Relaxed structures: Bi2Pd

Films of Bi2Pd with (001) faces were cut to different thicknesses. Each has the bulk's composition, and bare surfaces. The in-plane lattice was held at the bulk's, and all atoms relaxed.

Bi2Pd (C2/m), relaxed in PBE (Quantum ESPRESSO):
{"group": "C2/m", "cell": {"a": 12.893, "b": 4.332, "c": 5.755, "beta": 103.27}, "sites": [["Bi", "4i", 0.0731, 0.5, 0.7935], ["Bi", "4i", 0.1585, 0, 0.3154], ["Pd", "4i", 0.2235, 0, 0.8315]]}

The (001) surface of Bi2Pd (C2/m), 5.6 Å film, relaxed in PBE (Quantum ESPRESSO):
6
Lattice="4.334 0 0 -2.167 6.4439 0 0 0 16.5364" pbc="T T F"
Bi 2.167 3.317 6.59
Bi 0 6.389 7.093
Pd 0 1.72 7.387
Pd 2.167 2.101 9.15
Bi 0 3.877 9.443
Bi 0 0.504 9.946

The (001) surface of Bi2Pd (C2/m), 11.2 Å film, relaxed in PBE (Quantum ESPRESSO):
12
Lattice="4.334 0 0 -2.167 6.4439 0 0 0 22.1424" pbc="T T F"
Bi 2.167 3.2 6.626
Bi 0 6.3 6.86
Pd 0 1.549 7.423
Pd 2.167 1.87 9.218
Bi 0 3.847 9.188
Bi 0 0.242 10.1
Bi 2.167 2.268 12.042
Pd 0 0.64 12.925
Bi 0 5.107 12.955
Pd 2.167 0.961 14.719
Bi 0 2.654 15.282
Bi 2.167 5.754 15.516

The (001) surface of Bi2Pd (C2/m), 16.8 Å film, relaxed in PBE (Quantum ESPRESSO):
18
Lattice="4.334 0 0 -2.167 6.4439 0 0 0 27.7485" pbc="T T F"
Bi 2.167 3.089 6.634
Bi 0 6.182 6.9
Pd 0 1.451 7.432
Pd 2.167 1.785 9.235
Bi 0 3.762 9.226
Bi 0 0.126 10.074
Bi 2.167 2.161 12.058
Bi 0 5.029 12.713
Pd 0 0.478 12.959
Pd 2.167 0.721 14.79
Bi 0 2.614 15.036
Bi 2.167 5.482 15.69
Bi 2.167 1.073 17.674
Bi 0 3.881 18.523
Pd 2.167 5.858 18.513
Pd 0 6.192 20.317
Bi 0 1.461 20.849
Bi 2.167 4.554 21.115

The (001) surface of Bi2Pd (C2/m), 22.4 Å film, relaxed in PBE (Quantum ESPRESSO):
24
Lattice="4.334 0 0 -2.167 6.4439 0 0 0 33.3545" pbc="T T F"
Bi 2.167 3.172 6.649
Bi 0 6.256 6.926
Pd 0 1.534 7.435
Bi 0 3.811 9.244
Pd 2.167 1.832 9.254
Bi 0 0.156 10.05
Bi 2.167 2.144 12.074
Bi 0 5.017 12.755
Pd 0 0.455 12.94
Pd 2.167 0.69 14.815
Bi 0 2.572 15.067
Bi 2.167 5.415 15.634
Bi 2.167 0.917 17.72
Bi 0 3.759 18.288
Pd 2.167 5.641 18.54
Pd 0 5.876 20.415
Bi 0 1.314 20.6
Bi 2.167 4.188 21.28
Bi 0 6.175 23.305
Bi 0 2.521 24.111
Pd 2.167 4.499 24.1
Pd 0 4.798 25.919
Bi 0 0.075 26.429
Bi 2.167 3.16 26.705
